Computed properties of CdHg2Zn2Te5 (Imm2)

The starting structure is that of HgTe (F-43m), with 2/5 of the Hg replaced by Zn and 1/5 of the Hg replaced by Cd in one ordered arrangement.

Structure relaxed by PBEsol in a DFT program. Also run on that structure: the hybrid r2SCANh. Relaxed separately: the machine-learned potential PET-OMAD-S+D3(BJ).

Computing times, on virtual CPUs of a shared Intel Xeon (Granite Rapids) server
Method | k-points | One run
PBEsol | 5×5×5 | 4.4 min on 1 CPU
r2SCAN | 5×5×5 | 2.1 min on 2 CPUs
r2SCANh | 3×3×3 | 7.8 min on 2 CPUs
PET-OMAD-S+D3(BJ) | n/a | under 1 s on 1 CPU
One run is the wall time to compute the 10-atom cell from scratch, at fixed geometry with those k-points, plus any analysis of its bands, orbitals and charges, which differs between methods.

Spin-orbit coupling is left out of the properties listed below, though the crystal holds Hg and Te.

data_CdHg2Zn2Te5
_symmetry_space_group_name_H-M 'Imm2'
_symmetry_Int_Tables_number 44
_cell_length_a 4.47
_cell_length_b 4.473
_cell_length_c 31.705
_cell_angle_alpha 90
_cell_angle_beta 90
_cell_angle_gamma 90
loop_
_atom_site_label
_atom_site_fract_x
_atom_site_fract_y
_atom_site_fract_z
Zn1 0 0 0.1954
Zn2 0 0 0.6044
Cd1 0 0 0.0062
Te1 0 0.5 0.347
Te2 0.5 0 0.2404
Te3 0 0.5 0.15
Te4 0.5 0 0.0594
Te5 0.5 0 0.4535
Hg1 0 0 0.4001
Hg2 0 0 0.7938

At 0 K, PBEsol finds no imaginary vibration at the zone centre.

Band gap (eV): PBEsol gives 0.10, r2SCANh gives 1.07
Formation energy (eV/atom): PBEsol gives −0.279, PET-OMAD-S+D3(BJ) gives −0.187
Volume per atom (Å³): PBEsol gives 31.70, PET-OMAD-S+D3(BJ) gives 30.61
Bulk modulus (GPa): PBEsol gives 45, PET-OMAD-S+D3(BJ) gives 49
Shear modulus (GPa): PBEsol gives 17, PET-OMAD-S+D3(BJ) gives 15

The PBEsol gap is so narrow that the bands may be crossed or inverted.